Relaxed structures: Hf2VS4Se2

Sheets with different numbers of (001) layers were taken from layered Hf2VS4Se2, stacked as in the bulk. Indices refer to the conventional cell of the ordered crystal (C2/m). Each sheet stands free in vacuum, and its atoms and in-plane lattice relaxed.

Hf2VS4Se2 (C2/m), spin-polarized, relaxed in rVV10:
{"group": "C2/m", "cell": {"a": 18.697, "b": 3.614, "c": 5.896, "beta": 90.41}, "sites": [["Hf", "4i", 0.164, 0.5, 0.0067], ["S", "4i", 0.0504, 0.5, 0.2308], ["S", "4i", 0.222, 0, 0.2479], ["Se", "4i", 0.1048, 0, 0.7222], ["V", "2a", 0, 0, 0]]}

A sheet of Hf2VS4Se2 (C2/m), 1 layer, spin-polarized, relaxed in r2SCAN+D3(BJ):
9
Lattice="9.4209 -0.0154 0 -0.6844 3.5407 0 0 0 16.2762" pbc="T T F"
Se 1.921 0.371 6.555
S 4.699 2.745 6.69
S 8.177 1.581 6.795
V 0 0 8.138
Hf 6.1 1.179 8.064
Hf 2.636 2.346 8.212
S 0.56 1.945 9.481
S 4.037 0.78 9.586
Se 6.816 3.154 9.721

A sheet of Hf2VS4Se2 (C2/m), 1 layer, spin-polarized, relaxed in rVV10:
9
Lattice="9.5234 0.0033 0 -0.6849 3.5429 0 0 0 16.2762" pbc="T T F"
Se 1.943 0.376 6.498
S 4.766 2.759 6.671
S 8.268 1.598 6.78
V 0 0 8.138
Hf 6.17 1.193 8.084
Hf 2.669 2.354 8.192
S 0.57 1.948 9.496
S 4.072 0.787 9.605
Se 6.896 3.171 9.778

A sheet of Hf2VS4Se2 (C2/m), 2 layers, spin-polarized, relaxed in r2SCAN+D3(BJ):
18
Lattice="9.4065 -0.0192 0 -0.6848 3.5428 0 0 0 22.172" pbc="T T F"
Se 1.905 0.368 6.546
S 4.694 2.745 6.663
S 8.167 1.579 6.794
Hf 6.074 1.174 8.039
Hf 2.613 2.343 8.182
V 8.688 3.517 8.16
S 0.559 1.946 9.481
S 4.031 0.779 9.558
Se 6.795 3.151 9.707
Se 1.885 0.364 12.465
S 4.649 2.736 12.614
S 8.121 1.57 12.691
Hf 6.067 1.173 13.99
V 8.713 3.522 14.012
Hf 2.606 2.341 14.133
S 0.513 1.937 15.378
S 3.986 0.771 15.509
Se 6.775 3.147 15.626

A sheet of Hf2VS4Se2 (C2/m), 2 layers, spin-polarized, relaxed in rVV10:
18
Lattice="9.5188 0.0018 0 -0.6851 3.5441 0 0 0 22.172" pbc="T T F"
Se 1.93 0.373 6.48
S 4.766 2.76 6.645
S 8.265 1.598 6.772
Hf 6.154 1.19 8.061
V 8.807 3.541 8.146
Hf 2.655 2.351 8.157
S 0.572 1.949 9.492
S 4.067 0.786 9.576
Se 6.887 3.17 9.76
Se 1.904 0.368 12.412
S 4.724 2.751 12.596
S 8.22 1.589 12.68
Hf 6.137 1.186 14.015
V 8.818 3.543 14.026
Hf 2.637 2.348 14.111
S 0.526 1.94 15.4
S 4.025 0.778 15.527
Se 6.861 3.165 15.692
